Relaxed structures: PtN2O2

Biaxial strain was applied to PtN2O2 in the (0001) plane. Positive strain is tensile. Indices refer to the conventional cell of the ordered crystal (R-3m). The atoms and the rest of the lattice relaxed, so that the only stress is the imposed one.

PtN2O2 (R-3m), relaxed in HSE06+D3 (VASP) (doubtful: two programs disagree under rev-vdW-DF2):
{"group": "R-3m", "cell": {"a": 3.122, "c": 24.495}, "sites": [["N", "6c", 0, 0, 0.4775], ["O", "6c", 0, 0, 0.2961], ["Pt", "3a", 0, 0, 0]]}

PtN2O2 (R-3m), relaxed in BEEF-vdW (VASP):
{"group": "R-3m", "cell": {"a": 3.197, "c": 25.514}, "sites": [["N", "6c", 0, 0, 0.4782], ["O", "6c", 0, 0, 0.2966], ["Pt", "3a", 0, 0, 0]]}

PtN2O2 (R-3m), relaxed in LDA (SIESTA) (doubtful: it relaxed to a cell whose proportions differ from the given one's by over 8%):
{"group": "R-3m", "cell": {"a": 3.124, "c": 21.913}, "sites": [["N", "6c", 0, 0, 0.4742], ["O", "6c", 0, 0, 0.2919], ["Pt", "3a", 0, 0, 0]]}

PtN2O2 (R-3m), +1.5% biaxial strain in the (0001) plane, relaxed in HSE06+D3 (VASP) (doubtful: two programs disagree under rev-vdW-DF2):
{"group": "R-3m", "cell": {"a": 3.168, "c": 24.229}, "sites": [["N", "6c", 0, 0, 0.4773], ["O", "6c", 0, 0, 0.2968], ["Pt", "3a", 0, 0, 0]]}

PtN2O2 (R-3m), +1.5% biaxial strain in the (0001) plane, relaxed in rev-vdW-DF2 (VASP) (doubtful: two programs disagree under rev-vdW-DF2):
{"group": "R-3m", "cell": {"a": 3.214, "c": 23.392}, "sites": [["N", "6c", 0, 0, 0.4762], ["O", "6c", 0, 0, 0.2949], ["Pt", "3a", 0, 0, 0]]}

PtN2O2 (R-3m), +1.5% biaxial strain in the (0001) plane, relaxed in r2SCAN+D3(BJ) (VASP) (doubtful: two programs disagree under rev-vdW-DF2):
{"group": "R-3m", "cell": {"a": 3.192, "c": 23.216}, "sites": [["N", "6c", 0, 0, 0.4762], ["O", "6c", 0, 0, 0.2948], ["Pt", "3a", 0, 0, 0]]}

PtN2O2 (R-3m), +1.5% biaxial strain in the (0001) plane, relaxed in BEEF-vdW (VASP):
{"group": "R-3m", "cell": {"a": 3.245, "c": 25.261}, "sites": [["N", "6c", 0, 0, 0.478], ["O", "6c", 0, 0, 0.2973], ["Pt", "3a", 0, 0, 0]]}

PtN2O2 (R-3m), +1.5% biaxial strain in the (0001) plane, relaxed in LDA (SIESTA) (doubtful: it relaxed to a cell whose proportions differ from the given one's by over 8%):
{"group": "R-3m", "cell": {"a": 3.171, "c": 21.502}, "sites": [["N", "6c", 0, 0, 0.4737], ["O", "6c", 0, 0, 0.2925], ["Pt", "3a", 0, 0, 0]]}

PtN2O2 (R-3m), +3% biaxial strain in the (0001) plane, relaxed in HSE06+D3 (VASP) (doubtful: two programs disagree under rev-vdW-DF2):
{"group": "R-3m", "cell": {"a": 3.215, "c": 23.971}, "sites": [["N", "6c", 0, 0, 0.477], ["O", "6c", 0, 0, 0.2976], ["Pt", "3a", 0, 0, 0]]}

PtN2O2 (R-3m), +3% biaxial strain in the (0001) plane, relaxed in rev-vdW-DF2 (VASP) (doubtful: two programs disagree under rev-vdW-DF2):
{"group": "R-3m", "cell": {"a": 3.262, "c": 23.092}, "sites": [["N", "6c", 0, 0, 0.4759], ["O", "6c", 0, 0, 0.2956], ["Pt", "3a", 0, 0, 0]]}

PtN2O2 (R-3m), +3% biaxial strain in the (0001) plane, relaxed in r2SCAN+D3(BJ) (VASP) (doubtful: two programs disagree under rev-vdW-DF2):
{"group": "R-3m", "cell": {"a": 3.239, "c": 22.888}, "sites": [["N", "6c", 0, 0, 0.4758], ["O", "6c", 0, 0, 0.2955], ["Pt", "3a", 0, 0, 0]]}

PtN2O2 (R-3m), +3% biaxial strain in the (0001) plane, relaxed in BEEF-vdW (VASP):
{"group": "R-3m", "cell": {"a": 3.293, "c": 25.02}, "sites": [["N", "6c", 0, 0, 0.4778], ["O", "6c", 0, 0, 0.298], ["Pt", "3a", 0, 0, 0]]}

PtN2O2 (R-3m), +3% biaxial strain in the (0001) plane, relaxed in LDA (SIESTA) (doubtful: it relaxed to a cell whose proportions differ from the given one's by over 8%):
{"group": "R-3m", "cell": {"a": 3.218, "c": 21.119}, "sites": [["N", "6c", 0, 0, 0.4732], ["O", "6c", 0, 0, 0.2931], ["Pt", "3a", 0, 0, 0]]}

PtN2O2 (R-3m), +4.5% biaxial strain in the (0001) plane, relaxed in HSE06+D3 (VASP) (doubtful: two programs disagree under rev-vdW-DF2):
{"group": "R-3m", "cell": {"a": 3.262, "c": 23.736}, "sites": [["N", "6c", 0, 0, 0.4768], ["O", "6c", 0, 0, 0.2983], ["Pt", "3a", 0, 0, 0]]}

PtN2O2 (R-3m), +4.5% biaxial strain in the (0001) plane, relaxed in rev-vdW-DF2 (VASP) (doubtful: two programs disagree under rev-vdW-DF2):
{"group": "R-3m", "cell": {"a": 3.309, "c": 22.808}, "sites": [["N", "6c", 0, 0, 0.4756], ["O", "6c", 0, 0, 0.2964], ["Pt", "3a", 0, 0, 0]]}

PtN2O2 (R-3m), +4.5% biaxial strain in the (0001) plane, relaxed in r2SCAN+D3(BJ) (VASP) (doubtful: two programs disagree under rev-vdW-DF2):
{"group": "R-3m", "cell": {"a": 3.287, "c": 22.569}, "sites": [["N", "6c", 0, 0, 0.4755], ["O", "6c", 0, 0, 0.2962], ["Pt", "3a", 0, 0, 0]]}

PtN2O2 (R-3m), +4.5% biaxial strain in the (0001) plane, relaxed in BEEF-vdW (VASP):
{"group": "R-3m", "cell": {"a": 3.341, "c": 24.779}, "sites": [["N", "6c", 0, 0, 0.4776], ["O", "6c", 0, 0, 0.2987], ["Pt", "3a", 0, 0, 0]]}

PtN2O2 (R-3m), +4.5% biaxial strain in the (0001) plane, relaxed in LDA (SIESTA) (doubtful: it relaxed to a cell whose proportions differ from the given one's by over 8%):
{"group": "R-3m", "cell": {"a": 3.264, "c": 20.757}, "sites": [["N", "6c", 0, 0, 0.4728], ["O", "6c", 0, 0, 0.2937], ["Pt", "3a", 0, 0, 0]]}

PtN2O2 (R-3m), +4.5% biaxial strain in the (0001) plane, other dimensions held, relaxed in HSE06+D3 (VASP) (doubtful: two programs disagree under rev-vdW-DF2):
{"group": "R-3m", "cell": {"a": 3.262, "c": 24.493}, "sites": [["N", "6c", 0, 0, 0.4775], ["O", "6c", 0, 0, 0.2993], ["Pt", "3a", 0, 0, 0]]}

PtN2O2 (R-3m), +4.5% biaxial strain in the (0001) plane, other dimensions held, relaxed in rev-vdW-DF2 (VASP) (doubtful: two programs disagree under rev-vdW-DF2):
{"group": "R-3m", "cell": {"a": 3.309, "c": 23.701}, "sites": [["N", "6c", 0, 0, 0.4766], ["O", "6c", 0, 0, 0.2977], ["Pt", "3a", 0, 0, 0]]}

PtN2O2 (R-3m), +4.5% biaxial strain in the (0001) plane, other dimensions held, relaxed in r2SCAN+D3(BJ) (VASP) (doubtful: two programs disagree under rev-vdW-DF2):
{"group": "R-3m", "cell": {"a": 3.287, "c": 23.544}, "sites": [["N", "6c", 0, 0, 0.4765], ["O", "6c", 0, 0, 0.2976], ["Pt", "3a", 0, 0, 0]]}

PtN2O2 (R-3m), +4.5% biaxial strain in the (0001) plane, other dimensions held, relaxed in BEEF-vdW (VASP):
{"group": "R-3m", "cell": {"a": 3.341, "c": 25.502}, "sites": [["N", "6c", 0, 0, 0.4782], ["O", "6c", 0, 0, 0.2996], ["Pt", "3a", 0, 0, 0]]}

PtN2O2 (R-3m), +4.5% biaxial strain in the (0001) plane, other dimensions held, relaxed in LDA (SIESTA) (doubtful: it relaxed to a cell whose proportions differ from the given one's by over 8%):
{"group": "R-3m", "cell": {"a": 3.264, "c": 21.913}, "sites": [["N", "6c", 0, 0, 0.4742], ["O", "6c", 0, 0, 0.2956], ["Pt", "3a", 0, 0, 0]]}
